Relaxed structures: Cu3TeF8

In Cu3TeF8, every Te atom was replaced by S or Se. Each began in the structure of Cu3TeF8, and the atoms and the lattice relaxed within its symmetry.

Cu3TeF8 (C222), spin-polarized, unstable to distortion according to a learned potential, relaxed in r2SCAN (VASP):
{"group": "C222", "cell": {"a": 5.453, "b": 10.017, "c": 6.59}, "sites": [["Cu", "2a", 0, 0, 0], ["Cu", "4k", 0.25, 0.25, 0.7843], ["F", "4g", 0, 0.195, 0], ["F", "4h", 0, 0.209, 0.5], ["F", "8l", 0.2481, 0.4699, 0.7329], ["Te", "2d", 0, 0, 0.5]]}

Cu3TeF8 (C222), spin-polarized, unstable to distortion according to a learned potential, relaxed in PBEsol (VASP):
{"group": "C222", "cell": {"a": 5.558, "b": 9.85, "c": 6.605}, "sites": [["Cu", "2a", 0, 0, 0], ["Cu", "4k", 0.25, 0.25, 0.7862], ["F", "4g", 0, 0.1962, 0], ["F", "4h", 0, 0.2117, 0.5], ["F", "8l", 0.2486, 0.4655, 0.7309], ["Te", "2d", 0, 0, 0.5]]}

Cu3SF8 (C222), spin-polarized, unstable to distortion according to a learned potential, relaxed in PBEsol (VASP):
{"group": "C222", "cell": {"a": 5.257, "b": 9.954, "c": 6.215}, "sites": [["Cu", "2a", 0, 0, 0], ["Cu", "4k", 0.25, 0.25, 0.7664], ["F", "4g", 0, 0.1973, 0], ["F", "4h", 0, 0.1957, 0.5], ["F", "8l", 0.2429, 0.0128, 0.7123], ["S", "2d", 0, 0, 0.5]]}

Cu3SeF8 (C222), spin-polarized, unstable to distortion according to a learned potential, relaxed in PBEsol (VASP):
{"group": "C222", "cell": {"a": 5.398, "b": 9.837, "c": 6.382}, "sites": [["Cu", "2a", 0, 0, 0], ["Cu", "4k", 0.25, 0.25, 0.7756], ["F", "4g", 0, 0.1985, 0], ["F", "4h", 0, 0.2017, 0.5], ["F", "8l", 0.2461, 0.0212, 0.7222], ["Se", "2d", 0, 0, 0.5]]}

Cu3SeF8 (C222), held on the lattice of Cu3TeF8, spin-polarized, relaxed in r2SCAN (VASP):
{"group": "C222", "cell": {"a": 5.453, "b": 10.017, "c": 6.59}, "sites": [["Cu", "2a", 0, 0, 0], ["Cu", "4k", 0.25, 0.25, 0.78], ["F", "4g", 0, 0.195, 0], ["F", "4h", 0, 0.1969, 0.5], ["F", "8l", 0.2379, 0.0233, 0.7203], ["Se", "2d", 0, 0, 0.5]]}

Cu3SeF8 (C222), held on the lattice of Cu3TeF8, spin-polarized, relaxed in PBEsol (VASP):
{"group": "C222", "cell": {"a": 5.559, "b": 9.849, "c": 6.605}, "sites": [["Cu", "2a", 0, 0, 0], ["Cu", "4k", 0.25, 0.25, 0.7829], ["F", "4g", 0, 0.1971, 0], ["F", "4h", 0, 0.1993, 0.5], ["F", "8l", 0.2345, 0.0279, 0.7213], ["Se", "2d", 0, 0, 0.5]]}
